Relaxed structures from a DFT study of Si on F's site in CaF2 (Fm-3m)

They can include metastable forms and reference structures, such as a clean host or a free molecule. Learned potentials proposed many of the starting structures, and made any amorphous part.

A periodic cell (Ca20F39Si, charge +4, net moment 1 μB), relaxed in HSE06:
60
Lattice="-2.7192 5.4383 8.1575 8.1575 5.4383 2.7192 -8.1575 5.4383 -2.7192" pbc="T T T"
F -4.916 6.828 -1.22
Ca -2.615 2.723 -0.097
Ca -5.404 4.818 -0.012
F -6.927 6.594 0.047
Si -5.719 7.781 0.007
Ca -2.653 8.422 0.033
F -4.873 6.845 1.223
F -6.65 8.656 1.199
F -1.302 4.222 1.333
F 1.33 9.372 1.295
F -3.929 4.083 1.401
F 1.289 6.558 1.401
F -1.628 6.899 1.398
F -1.318 9.571 1.401
F 1.489 3.184 1.533
F -4.078 9.582 1.488
Ca -0.496 2.784 2.733
Ca 2.913 5.6 2.706
Ca -2.668 5.449 2.834
Ca -0.053 8.07 2.751
Ca -2.647 10.887 2.772
Ca -5.291 8.312 3.052
F -3.995 6.839 4.029
F 6.877 6.803 4.003
F 4.201 6.864 4.035
F -6.788 9.613 4.004
F 1.442 6.54 4.148
F 1.348 9.349 4.101
F -1.316 9.505 4.125
F -9.525 9.552 4.087
F -3.996 12.247 4.085
F -1.312 4.175 4.177
F -1.321 6.827 4.197
F -3.954 9.588 4.2
F -1.321 12.24 4.152
Ca -5.36 10.88 5.389
Ca 2.832 8.111 5.465
Ca -2.653 8.201 5.527
Ca -0.077 10.854 5.466
Ca -2.77 13.645 5.485
Ca -0.053 5.548 5.594
F 1.337 12.299 6.582
F -4.032 6.815 6.739
F -6.714 9.509 6.674
F 1.469 9.639 6.659
F 4.13 9.53 6.805
F -4.05 9.579 6.802
F -4.372 12.348 6.817
F -1.469 12.285 6.803
F 1.458 6.861 6.888
F -1.364 9.642 6.926
F -1.313 6.866 7.038
Ca 0.17 8.358 7.856
Ca -0.021 13.562 8.036
Ca 2.777 10.946 8.074
Ca -2.901 11.055 8.079
F 1.373 9.595 9.4
F 1.376 12.307 9.412
F 4.068 9.591 9.51
Ca 5.408 10.832 10.827

A periodic cell (Ca20F39Si, charge +3), relaxed in HSE06:
60
Lattice="-2.7192 5.4383 8.1575 8.1575 5.4383 2.7192 -8.1575 5.4383 -2.7192" pbc="T T T"
F -4.27 6.77 -1.371
Ca -2.916 2.731 -0.26
Ca -2.847 8.131 0.021
Ca -5.367 5.338 0.06
Si 0.012 2.688 0.44
F -3.866 4.078 1.294
F 3.951 4.105 1.342
F 1.32 6.596 1.313
F -6.748 6.719 1.326
F 1.318 9.55 1.322
F -0.925 3.799 1.432
F -1.395 6.718 1.365
F -4.101 6.772 1.407
F -4.106 9.498 1.397
F -1.413 9.503 1.357
F -0.438 1.368 1.452
F 1.36 2.975 1.451
Ca 0.012 8.118 2.741
Ca -2.759 5.537 2.817
Ca 2.816 5.496 2.783
Ca -5.4 8.14 2.781
Ca -2.761 10.729 2.806
Ca -0.027 2.735 3.358
F 1.46 6.818 4.032
F 4.372 6.77 4.011
F -9.563 9.423 3.967
F -6.836 9.494 4.038
F 1.429 9.47 4.032
F -4.097 12.182 4.012
F -1.436 4.164 4.116
F 1.407 4.158 4.096
F -4.082 9.468 4.149
F -1.441 12.153 4.066
F -4.073 6.819 4.173
F -1.343 6.832 4.223
F -1.352 9.458 4.156
Ca 2.843 8.146 5.343
Ca 0.03 10.803 5.429
Ca -5.511 10.861 5.374
Ca -2.859 13.569 5.357
Ca 0.026 5.486 5.48
Ca -2.738 8.165 5.528
F 1.453 6.802 6.69
F -6.904 9.509 6.708
F 1.474 9.517 6.685
F 4.073 9.531 6.734
F 1.323 12.224 6.739
F -4.238 12.282 6.734
F -1.428 12.267 6.683
F -4.201 9.625 6.808
F -4.183 6.645 6.883
F -1.243 9.601 6.96
F -1.235 6.643 7.165
Ca 0.315 8.176 7.969
Ca -2.81 11.125 7.963
Ca -2.799 15.954 7.982
Ca 2.673 10.873 8.111
Ca -0.058 13.56 8.066
F 3.933 9.407 9.44
F 1.267 12.24 9.434

A periodic cell (Ca20F39Si, charge +2, net moment 1 μB), relaxed in HSE06:
60
Lattice="-2.7192 5.4383 8.1575 8.1575 5.4383 2.7192 -8.1575 5.4383 -2.7192" pbc="T T T"
F -4.127 6.846 -1.29
Si -5.585 7.29 -0.108
Ca -2.606 2.612 -0.03
Ca -5.392 4.629 0.004
Ca -2.611 8.303 -0.047
F -4.441 6.644 1.058
F -1.102 1.409 1.311
F 1.263 4.084 1.258
F -6.784 6.917 1.313
F 1.305 9.448 1.277
F -1.338 9.565 1.328
F -3.993 3.903 1.45
F -1.419 4.149 1.359
F -1.562 6.844 1.394
F 1.283 6.785 1.365
F -4.045 9.42 1.403
Ca -0.163 2.934 2.747
Ca 2.706 5.407 2.703
Ca -0.102 8.083 2.733
Ca -2.682 10.881 2.715
Ca -2.746 5.42 2.78
Ca -5.49 8.333 2.856
F -4.102 6.857 3.927
F 4.162 6.71 4.043
F -9.515 9.517 4.048
F -1.382 9.527 4.04
F -1.341 12.299 4.03
F 1.292 4.14 4.128
F -1.419 4.153 4.111
F 1.384 6.792 4.095
F 1.28 9.416 4.115
F -6.825 9.589 4.129
F -4.082 9.567 4.118
F -4.053 12.22 4.084
F -1.384 6.802 4.164
Ca -2.727 8.192 5.432
Ca -0.05 10.902 5.387
Ca -2.734 13.601 5.424
Ca -0.009 5.499 5.506
Ca 2.743 8.066 5.505
Ca -5.403 10.886 5.458
F -4.058 6.775 6.708
F -6.692 9.377 6.732
F -1.368 9.576 6.717
F 1.37 9.593 6.719
F 1.329 12.283 6.721
F -4.058 9.515 6.812
F 4.051 9.523 6.807
F -1.403 12.232 6.761
F -4.127 12.28 6.807
F 1.369 6.855 6.874
F -1.348 6.852 7.005
Ca 0.028 8.37 7.999
Ca -2.777 10.912 8.134
Ca 2.71 10.925 8.084
Ca -0.038 13.516 8.076
F 1.398 9.553 9.447
F 4.096 9.554 9.473
F 1.327 12.212 9.486
Ca 5.428 10.822 10.789

A periodic cell (Ca20F39Si, charge +1), relaxed in HSE06:
60
Lattice="-2.7192 5.4383 8.1575 8.1575 5.4383 2.7192 -8.1575 5.4383 -2.7192" pbc="T T T"
Si -5.561 7.363 -0.099
Ca -2.639 2.618 -0.024
Ca -5.435 4.7 -0.027
Ca -2.671 8.317 -0.047
F -4.434 6.487 1.052
F 1.245 4.047 1.237
F 1.294 9.356 1.263
F -1.318 9.563 1.344
F -4.013 3.878 1.428
F -1.418 4.135 1.358
F 1.287 6.727 1.366
F -1.568 6.841 1.379
F 4.048 6.793 1.352
F -6.838 6.951 1.429
F -3.961 9.518 1.486
Ca 2.714 5.322 2.713
Ca -2.767 5.406 2.736
Ca -0.098 8.068 2.719
Ca -2.671 10.903 2.736
Ca -0.133 2.889 2.76
Ca -5.487 8.334 2.779
F -4.091 6.866 3.909
F 6.985 6.84 4.045
F -1.379 9.522 4.048
F -1.441 4.14 4.097
F 1.239 4.202 4.145
F 4.137 6.718 4.056
F -1.399 6.795 4.14
F 1.371 6.805 4.076
F 1.261 9.42 4.111
F -9.508 9.526 4.056
F -6.824 9.578 4.114
F -4.085 9.568 4.136
F -4.064 12.24 4.093
F -1.358 12.292 4.058
Ca -2.73 8.197 5.427
Ca -0.029 10.899 5.402
Ca -2.736 13.618 5.44
Ca -0.032 5.503 5.496
Ca 2.727 8.066 5.479
Ca -5.411 10.894 5.455
F -4.054 6.789 6.717
F -6.698 9.398 6.72
F -1.362 9.566 6.725
F 1.376 9.575 6.714
F 1.355 6.832 6.834
F -4.065 9.517 6.82
F 4.044 9.529 6.8
F -1.382 12.235 6.767
F -6.717 12.339 6.794
F -4.081 12.284 6.811
F 1.357 12.27 6.761
F -1.364 6.857 6.952
Ca 0.043 8.323 8.029
Ca -2.773 10.902 8.131
Ca 2.731 10.941 8.08
Ca -0.015 13.507 8.085
Ca -2.702 16.276 8.121
F 1.431 9.625 9.397
F 4.109 9.569 9.491

A periodic cell (Ca20F39Si, net moment 1 μB), relaxed in HSE06:
60
Lattice="-2.7192 5.4383 8.1575 8.1575 5.4383 2.7192 -8.1575 5.4383 -2.7192" pbc="T T T"
Ca -8.096 5.43 -2.664
Si -5.823 7.366 -0.384
Ca -2.642 2.609 -0.021
Ca -2.818 8.167 0.002
Ca -5.282 4.854 0.102
F 1.237 4.247 1.208
F -1.419 4.141 1.344
F 1.358 6.831 1.336
F -1.389 6.837 1.371
F -7.021 6.939 1.383
F 1.399 9.444 1.357
F -4.011 9.525 1.417
F -1.33 9.538 1.354
F -3.957 3.824 1.484
F -4.03 6.519 1.45
Ca -5.44 8.161 2.62
Ca -0.203 2.895 2.75
Ca 2.694 5.327 2.68
Ca -0.026 8.126 2.702
Ca -2.705 10.872 2.714
Ca -2.718 5.438 2.793
F 4.1 6.703 4.043
F -1.36 9.531 4.044
F 1.238 4.186 4.11
F -4.08 6.833 4.088
F -1.357 6.818 4.115
F 1.37 6.805 4.051
F 6.883 6.823 4.085
F -9.511 9.543 4.107
F -6.795 9.521 4.064
F -4.084 9.517 4.069
F 1.335 9.456 4.12
F -4.105 12.215 4.086
F -1.468 12.298 4.068
F -1.439 4.133 4.158
Ca -2.738 8.181 5.42
Ca -5.435 10.849 5.396
Ca -0.048 10.926 5.382
Ca -0.015 5.477 5.481
Ca 2.728 8.063 5.466
Ca -2.782 13.622 5.484
F -6.805 12.277 6.633
F -1.386 9.595 6.693
F 1.375 9.58 6.701
F -4.032 6.774 6.798
F 1.338 6.823 6.759
F -6.689 9.408 6.759
F -4.067 9.513 6.793
F 4.045 9.508 6.837
F 1.36 12.243 6.752
F -4.149 12.254 6.791
F -1.389 12.271 6.771
F -1.367 6.859 6.864
Ca 0.003 8.347 7.957
Ca 2.743 10.911 8.133
Ca -2.787 10.958 8.121
Ca 0.016 13.548 8.104
F 1.408 9.587 9.389
F 1.367 12.224 9.497
F 4.084 9.532 9.563

A periodic cell (Ca20F39Si, charge -1, net moment 2 μB), relaxed in HSE06:
60
Lattice="-2.7192 5.4383 8.1575 8.1575 5.4383 2.7192 -8.1575 5.4383 -2.7192" pbc="T T T"
Si -6.075 6.838 -1.297
F -2.992 5.668 -0.256
Ca -2.648 2.666 -0.026
Ca -2.893 8.003 -0.021
Ca -0.056 10.847 0.012
Ca -5.12 5.03 0.234
F 1.327 4.278 1.168
F 1.313 6.824 1.336
F -4.145 9.442 1.3
F -1.444 9.509 1.322
F -1.319 4.094 1.362
F 4.075 6.691 1.373
F -1.377 6.878 1.386
F 1.32 9.418 1.363
F -6.981 6.979 1.527
F -3.908 3.804 1.564
F -4.247 6.72 1.609
Ca 2.676 5.4 2.646
Ca -0.062 2.781 2.727
Ca -2.699 5.466 2.709
Ca -5.526 8.204 2.738
Ca -0.019 8.188 2.69
Ca -2.785 10.857 2.67
F 1.301 4.178 4.043
F 4.018 6.694 4.038
F -1.375 6.834 4.019
F -1.369 9.56 3.999
F -1.475 12.291 4.023
F -1.386 4.149 4.094
F -4.091 6.831 4.139
F 1.335 6.829 4.083
F 6.731 6.787 4.075
F 1.382 9.492 4.095
F -9.561 9.596 4.059
F -6.858 9.602 4.08
F -4.146 9.55 4.051
F -4.125 12.212 4.052
Ca -0.056 11.006 5.332
Ca -2.759 8.2 5.352
Ca -2.76 13.67 5.407
Ca -0.028 5.513 5.455
Ca 2.732 8.072 5.472
Ca -5.553 10.865 5.567
F -1.357 6.969 6.624
F -1.464 9.726 6.602
F 1.427 9.702 6.623
F -4.091 12.373 6.647
F -4.066 9.46 6.726
F -1.41 12.323 6.75
F -4.054 6.792 6.799
F 1.365 6.917 6.84
F -6.834 9.231 6.759
F 4.061 9.546 6.825
F 1.325 12.301 6.862
Ca -0.024 8.561 7.78
Ca -2.895 10.966 8.097
Ca -0.083 13.584 8.128
Ca 2.743 10.912 8.163
F 1.38 9.475 9.375
F 4.035 9.54 9.524

A periodic cell (Ca20F39Si, charge -2, net moment 1 μB), relaxed in HSE06:
60
Lattice="-2.7192 5.4383 8.1575 8.1575 5.4383 2.7192 -8.1575 5.4383 -2.7192" pbc="T T T"
Ca -8.081 5.513 -2.597
Si -6.219 7.14 -0.585
F -3.092 5.705 -0.364
Ca -2.651 2.653 -0.043
Ca -5.154 4.885 -0.032
Ca -2.925 7.988 -0.009
F 1.44 4.404 0.992
F -4.177 9.581 1.225
F -1.329 4.102 1.339
F -1.284 6.845 1.309
F 1.404 6.915 1.336
F 1.428 9.44 1.285
F -1.398 9.507 1.319
F -3.955 3.905 1.532
F -3.963 7.002 1.794
F -7.988 7.869 2.409
Ca -5.702 8.239 2.409
Ca 2.688 5.437 2.552
Ca 0.026 8.208 2.646
Ca -2.831 10.785 2.62
Ca -2.682 5.507 2.67
Ca -0.378 2.798 2.917
F 1.189 4.373 3.858
F 4.017 6.792 3.934
F -4.272 11.992 3.914
F -1.264 6.874 3.989
F -4.123 9.325 3.971
F -6.761 9.635 3.983
F -1.344 9.552 3.953
F -1.713 12.177 4.031
F 6.674 6.798 4.11
F 1.351 6.901 4.119
F 1.409 9.533 4.065
F -9.482 9.589 4.117
F -1.552 4.269 4.157
F -3.832 6.506 4.314
Ca -2.711 8.131 5.328
Ca -0.018 11.003 5.275
Ca -0.016 5.502 5.436
Ca -5.423 10.784 5.449
Ca 2.699 8.081 5.483
Ca -2.67 13.675 5.516
F -1.396 9.607 6.53
F -6.733 9.172 6.581
F 1.343 9.601 6.644
F -4.08 12.336 6.575
F -1.374 6.863 6.708
F -4.018 9.452 6.705
F 1.607 12.174 6.745
F -1.416 12.191 6.823
F -4.032 6.798 6.885
F 4.009 9.293 6.871
F 1.323 6.853 6.953
Ca -0.075 8.382 7.914
Ca 0.058 13.499 7.92
Ca -2.852 10.93 8.048
Ca 2.819 10.795 8.166
F 1.476 9.395 9.35
F 1.399 12.091 9.416
F 4.159 9.543 9.581

A periodic cell (Ca20F39Si, charge -3), relaxed in HSE06:
60
Lattice="-2.7192 5.4383 8.1575 8.1575 5.4383 2.7192 -8.1575 5.4383 -2.7192" pbc="T T T"
F -4.063 4.087 -1.314
Ca -5.561 5.542 -0.146
Ca -2.482 2.427 -0.003
Ca -2.729 8.091 0.037
Ca -0.17 10.513 0.024
Ca -0.05 5.098 0.307
Si 0.82 2 0.736
F 1.496 6.687 1.101
F -1.475 6.635 1.338
F -4.133 6.836 1.271
F -4.288 4.221 1.365
F 4.109 6.811 1.394
F 1.323 9.319 1.385
F -4.106 9.464 1.393
F -6.788 6.849 1.485
F -1.338 9.162 1.51
F -1.729 3.822 1.565
F 0.323 5.126 2.524
Ca -2.808 5.369 2.723
Ca 2.714 5.412 2.738
Ca -2.71 10.768 2.665
Ca -0.014 7.933 2.805
Ca -5.382 8.103 2.811
Ca -0.006 2.958 3.09
F 5.869 5.676 3.123
F -4.194 6.596 3.918
F -1.387 12.235 3.879
F 1.508 6.821 4.032
F 1.275 9.547 3.975
F -1.541 6.736 4.078
F -1.376 9.559 4.09
F -9.473 9.697 4.12
F 4.085 6.901 4.222
F -3.994 9.354 4.158
F -6.733 9.51 4.188
F -3.934 12.045 4.161
F -1.456 4.137 4.32
F 1.5 4.114 4.388
Ca 2.698 8.235 5.338
Ca 0.019 10.912 5.369
Ca -2.725 13.483 5.417
Ca 0.065 5.547 5.484
Ca -5.297 10.756 5.515
Ca -2.415 8.22 5.73
F -0.187 7.831 5.786
F -3.918 6.691 6.458
F -1.079 12.564 6.498
F 1.525 9.681 6.689
F -6.574 12.233 6.736
F 1.712 6.665 6.79
F 4.086 9.347 6.793
F -1.325 9.974 6.846
F -4.075 9.413 6.882
F -3.879 12.08 6.889
F 1.418 12.258 6.903
Ca 0.436 8.16 7.941
Ca 2.754 10.882 8.172
Ca 0.052 13.628 8.157
F 4.01 9.279 9.426
F 1.332 9.56 9.488

A periodic cell (Ca20F39Si, charge +5), relaxed in DD-RSH-CAM:
60
Lattice="-2.7192 5.4383 8.1575 8.1575 5.4383 2.7192 -8.1575 5.4383 -2.7192" pbc="T T T"
F -5.143 6.701 -1.357
Si -5.724 7.804 -0.269
Ca -2.585 2.737 -0.088
Ca -5.408 4.81 0.006
Ca -2.52 8.361 0.188
F -6.807 6.687 0.301
F -4.624 7.253 0.831
F -6.362 8.906 0.794
F 1.321 2.87 1.339
F 1.355 9.358 1.337
F -3.925 4.204 1.429
F -1.275 4.174 1.351
F 1.318 6.542 1.447
F -3.997 9.685 1.445
F -1.507 6.867 1.452
F -1.253 9.578 1.454
F 3.492 3.48 1.82
Ca -0.493 2.74 2.756
Ca -0.014 8.091 2.821
Ca -2.631 10.909 2.804
Ca -2.574 5.427 2.857
Ca 2.885 5.733 2.85
Ca -5.296 8.371 2.914
F -3.992 6.886 3.867
F 6.872 6.788 4.015
F -6.791 9.596 3.954
F 4.195 6.994 4.077
F -9.589 9.532 4.113
F -1.307 9.526 4.145
F -3.993 9.585 4.147
F -3.999 12.257 4.124
F -1.244 4.141 4.196
F 1.42 6.645 4.214
F -1.323 6.826 4.209
F 1.382 9.424 4.206
F -1.324 12.243 4.183
Ca -5.352 10.855 5.386
Ca -2.684 8.231 5.462
Ca 2.864 8.175 5.542
Ca -0.081 10.869 5.506
Ca -2.788 13.626 5.525
Ca -0.082 5.531 5.6
F 1.384 12.339 6.506
F -4.034 6.856 6.691
F -6.729 9.43 6.699
F -4.054 9.594 6.792
F 4.19 9.566 6.84
F -1.454 12.274 6.834
F -1.378 6.819 6.941
F 1.459 6.839 6.889
F -1.387 9.625 6.885
F 1.457 9.66 6.877
F -4.359 12.338 6.864
Ca 0.061 8.252 7.707
Ca 2.868 11.063 7.971
Ca -0.015 13.547 8.049
Ca -2.872 11.028 8.101
F 1.388 12.103 9.395
F 3.867 9.624 9.53
Ca 5.351 10.829 10.794

A periodic cell (Ca20F39Si, charge +4, net moment 1 μB), relaxed in DD-RSH-CAM:
60
Lattice="-2.7192 5.4383 8.1575 8.1575 5.4383 2.7192 -8.1575 5.4383 -2.7192" pbc="T T T"
F -4.955 6.834 -1.196
Ca -2.617 2.729 -0.103
Ca -5.413 4.807 -0.015
F -6.918 6.596 0.033
Si -5.728 7.759 0.007
Ca -2.642 8.44 0.028
F -4.925 6.846 1.201
F -6.635 8.598 1.179
F -1.296 4.21 1.346
F 1.336 9.372 1.298
F -3.94 4.092 1.394
F 1.286 6.556 1.413
F -1.63 6.907 1.394
F -1.319 9.578 1.392
F -4.07 9.59 1.492
F 1.509 3.141 1.556
Ca -0.49 2.771 2.728
Ca 2.935 5.633 2.709
Ca -2.658 5.446 2.836
Ca -0.06 8.077 2.755
Ca -2.653 10.882 2.774
Ca -5.294 8.307 3.04
F -4.003 6.838 4.016
F 6.873 6.811 4.003
F 4.205 6.878 4.038
F -6.776 9.611 3.995
F 1.357 9.342 4.092
F -1.32 9.512 4.133
F -9.526 9.563 4.084
F -3.996 12.245 4.088
F -1.32 12.239 4.14
F -1.306 4.163 4.164
F 1.455 6.53 4.16
F -1.322 6.822 4.196
F -3.967 9.575 4.196
Ca -5.353 10.878 5.385
Ca 2.831 8.113 5.471
Ca -2.654 8.199 5.522
Ca -0.088 10.854 5.484
Ca -2.763 13.644 5.485
Ca -0.052 5.558 5.597
F 1.338 12.307 6.592
F -4.032 6.819 6.735
F -6.719 9.524 6.681
F 1.452 9.629 6.668
F 4.139 9.529 6.807
F -4.047 9.586 6.802
F -4.363 12.348 6.821
F -1.474 12.286 6.807
F 1.454 6.867 6.905
F -1.359 9.634 6.928
F -1.307 6.873 7.025
Ca 0.168 8.356 7.869
Ca -0.023 13.571 8.032
Ca 2.775 10.943 8.07
Ca -2.901 11.057 8.089
F 1.38 9.614 9.395
F 1.38 12.321 9.412
F 4.077 9.594 9.508
Ca 5.404 10.837 10.818

A periodic cell (Ca20F39Si, charge +3), relaxed in DD-RSH-CAM:
60
Lattice="-2.7192 5.4383 8.1575 8.1575 5.4383 2.7192 -8.1575 5.4383 -2.7192" pbc="T T T"
F -4.264 6.771 -1.371
Ca -2.932 2.727 -0.286
Ca -2.851 8.133 0.013
Ca -5.355 5.339 0.069
Si 0.004 2.694 0.476
F -3.863 4.071 1.288
F 3.948 4.101 1.342
F 1.312 6.604 1.312
F -6.739 6.714 1.338
F 1.31 9.541 1.32
F -0.424 1.39 1.443
F 1.346 2.959 1.434
F -0.887 3.764 1.447
F -1.396 6.713 1.362
F -4.096 6.775 1.415
F -4.103 9.495 1.404
F -1.414 9.506 1.352
Ca 0.011 8.122 2.75
Ca -2.771 5.544 2.834
Ca 2.821 5.496 2.791
Ca -5.402 8.142 2.792
Ca -2.773 10.725 2.818
Ca -0.012 2.727 3.392
F 1.46 6.82 4.032
F 4.359 6.774 4.005
F -9.565 9.419 3.961
F -6.836 9.498 4.039
F 1.434 9.47 4.033
F -4.096 12.181 4.011
F -1.429 4.162 4.111
F 1.413 4.157 4.102
F -1.435 12.148 4.065
F -4.078 6.824 4.177
F -1.349 6.83 4.219
F -4.087 9.468 4.157
F -1.354 9.46 4.152
Ca -2.858 13.572 5.347
Ca 2.841 8.149 5.357
Ca 0.037 10.799 5.43
Ca -5.513 10.867 5.375
Ca 0.027 5.486 5.481
Ca -2.743 8.17 5.53
F 1.457 6.801 6.688
F -6.918 9.513 6.704
F 1.475 9.514 6.685
F 4.074 9.536 6.735
F 1.322 12.221 6.739
F -4.233 12.292 6.729
F -1.423 12.275 6.675
F -4.216 9.639 6.814
F -4.205 6.638 6.879
F -1.233 9.612 6.946
F -1.218 6.628 7.147
Ca -2.806 11.137 7.943
Ca 0.314 8.172 7.962
Ca -2.796 15.962 7.972
Ca 2.668 10.866 8.109
Ca -0.055 13.563 8.056
F 3.938 9.406 9.439
F 1.249 12.233 9.429

A periodic cell (Ca20F39Si, charge +2, net moment 1 μB), relaxed in DD-RSH-CAM:
60
Lattice="-2.7192 5.4383 8.1575 8.1575 5.4383 2.7192 -8.1575 5.4383 -2.7192" pbc="T T T"
F -4.12 6.883 -1.266
Si -5.59 7.217 -0.111
Ca -2.605 8.313 -0.054
Ca -2.59 2.612 -0.028
Ca -5.397 4.565 0.003
F -4.475 6.625 1.033
F -1.1 1.417 1.303
F 1.266 4.113 1.256
F -6.767 6.957 1.31
F 1.299 9.409 1.266
F -1.341 9.576 1.326
F -1.419 4.157 1.36
F -1.574 6.85 1.397
F 1.277 6.787 1.366
F -4.049 9.407 1.401
F -3.991 3.885 1.461
Ca -0.155 2.945 2.748
Ca 2.703 5.412 2.703
Ca -0.119 8.084 2.732
Ca -2.685 10.876 2.72
Ca -2.739 5.409 2.789
Ca -5.496 8.339 2.861
F -4.102 6.856 3.918
F 4.164 6.707 4.042
F -9.511 9.517 4.044
F -1.389 9.525 4.038
F -1.332 12.295 4.028
F -1.415 4.154 4.114
F 1.298 4.159 4.128
F 1.387 6.804 4.096
F 1.266 9.411 4.123
F -6.826 9.598 4.132
F -4.085 9.567 4.12
F -4.051 12.219 4.087
F -1.383 6.799 4.165
Ca -2.728 8.197 5.432
Ca -0.056 10.896 5.389
Ca -2.727 13.605 5.42
Ca -0.007 5.502 5.509
Ca 2.738 8.067 5.526
Ca -5.398 10.883 5.459
F -4.057 6.776 6.704
F -6.68 9.373 6.728
F -1.367 9.574 6.715
F 1.372 9.603 6.721
F 1.327 12.281 6.716
F -4.054 9.517 6.815
F 4.053 9.523 6.811
F -1.402 12.23 6.758
F -4.124 12.282 6.804
F 1.37 6.855 6.888
F -1.347 6.854 7
Ca 0.029 8.382 8.005
Ca -2.778 10.913 8.129
Ca 2.712 10.928 8.083
Ca -0.037 13.514 8.062
F 1.401 9.571 9.452
F 4.101 9.554 9.467
F 1.322 12.222 9.487
Ca 5.428 10.815 10.781

A periodic cell (Ca20F39Si, charge +1), relaxed in DD-RSH-CAM:
60
Lattice="-2.7192 5.4383 8.1575 8.1575 5.4383 2.7192 -8.1575 5.4383 -2.7192" pbc="T T T"
Si -5.552 7.327 -0.086
Ca -2.668 8.328 -0.057
Ca -2.632 2.622 -0.026
Ca -5.442 4.648 -0.028
F -4.48 6.44 1.007
F 1.244 4.055 1.235
F 1.297 9.333 1.265
F -1.317 9.567 1.331
F -4.02 3.868 1.424
F -1.415 4.134 1.373
F 1.278 6.722 1.367
F -1.58 6.847 1.385
F 4.046 6.8 1.351
F -6.826 6.982 1.435
F -3.954 9.52 1.494
Ca 2.714 5.319 2.715
Ca -2.767 5.399 2.743
Ca -0.108 8.071 2.721
Ca -2.676 10.896 2.737
Ca -0.124 2.89 2.763
Ca -5.492 8.35 2.787
F -4.096 6.865 3.899
F 6.977 6.845 4.037
F -1.385 9.523 4.046
F -1.359 12.293 4.049
F -1.438 4.133 4.094
F 4.139 6.718 4.057
F -1.397 6.792 4.14
F 1.369 6.812 4.082
F 1.266 9.413 4.106
F -9.512 9.525 4.052
F -6.824 9.583 4.117
F -4.098 9.572 4.15
F -4.068 12.239 4.095
F 1.234 4.216 4.152
Ca -2.729 8.203 5.426
Ca -0.018 10.906 5.387
Ca -2.733 13.611 5.438
Ca -0.03 5.503 5.502
Ca 2.731 8.067 5.487
Ca -5.419 10.902 5.473
F -4.058 6.789 6.713
F -6.706 9.395 6.732
F -1.346 9.568 6.717
F 1.372 9.575 6.717
F 1.357 6.843 6.833
F -4.061 9.518 6.823
F 4.049 9.529 6.802
F -1.371 12.233 6.764
F -4.066 12.288 6.817
F 1.356 12.278 6.77
F -6.702 12.369 6.802
F -1.36 6.859 6.944
Ca 0.046 8.329 8.037
Ca -2.768 10.892 8.128
Ca 2.729 10.941 8.074
Ca -0.017 13.509 8.079
Ca -2.699 16.273 8.114
F 1.436 9.64 9.392
F 4.115 9.569 9.489

A periodic cell (Ca20F39Si, net moment 1 μB), relaxed in DD-RSH-CAM:
60
Lattice="-2.7192 5.4383 8.1575 8.1575 5.4383 2.7192 -8.1575 5.4383 -2.7192" pbc="T T T"
Ca -8.11 5.42 -2.676
Si -5.81 7.359 -0.376
Ca -2.639 2.605 -0.016
Ca -2.808 8.169 -0.001
Ca -5.288 4.826 0.096
F 1.246 4.257 1.205
F 1.358 6.829 1.331
F -1.419 4.138 1.353
F -1.388 6.835 1.368
F -7.05 6.975 1.41
F 1.4 9.424 1.352
F -4.01 9.522 1.422
F -1.33 9.537 1.355
F -3.958 3.814 1.482
F -4.031 6.513 1.454
Ca -5.446 8.165 2.631
Ca 2.69 5.337 2.672
Ca -0.023 8.118 2.698
Ca -2.709 10.873 2.713
Ca -0.212 2.894 2.765
Ca -2.708 5.435 2.802
F 4.099 6.695 4.047
F -1.359 9.535 4.038
F 1.237 4.2 4.108
F -4.077 6.834 4.091
F -1.356 6.819 4.114
F 1.371 6.809 4.053
F 6.875 6.821 4.086
F -9.513 9.542 4.107
F -6.798 9.527 4.068
F -4.081 9.517 4.07
F 1.33 9.455 4.122
F -4.111 12.215 4.088
F -1.479 12.295 4.071
F -1.439 4.128 4.168
Ca -2.734 8.18 5.419
Ca -5.43 10.85 5.394
Ca -0.052 10.926 5.39
Ca -0.017 5.483 5.481
Ca 2.729 8.061 5.465
Ca -2.787 13.618 5.487
F -6.788 12.306 6.616
F -1.385 9.592 6.689
F 1.381 9.583 6.697
F -4.032 6.772 6.798
F 1.338 6.826 6.754
F -6.68 9.408 6.756
F -4.063 9.509 6.795
F 4.047 9.507 6.835
F -4.147 12.25 6.788
F 1.361 12.242 6.756
F -1.391 12.271 6.766
F -1.368 6.86 6.854
Ca 0.012 8.354 7.946
Ca 2.743 10.914 8.13
Ca -2.785 10.961 8.123
Ca 0.014 13.539 8.104
F 1.408 9.596 9.386
F 1.375 12.229 9.497
F 4.083 9.531 9.559
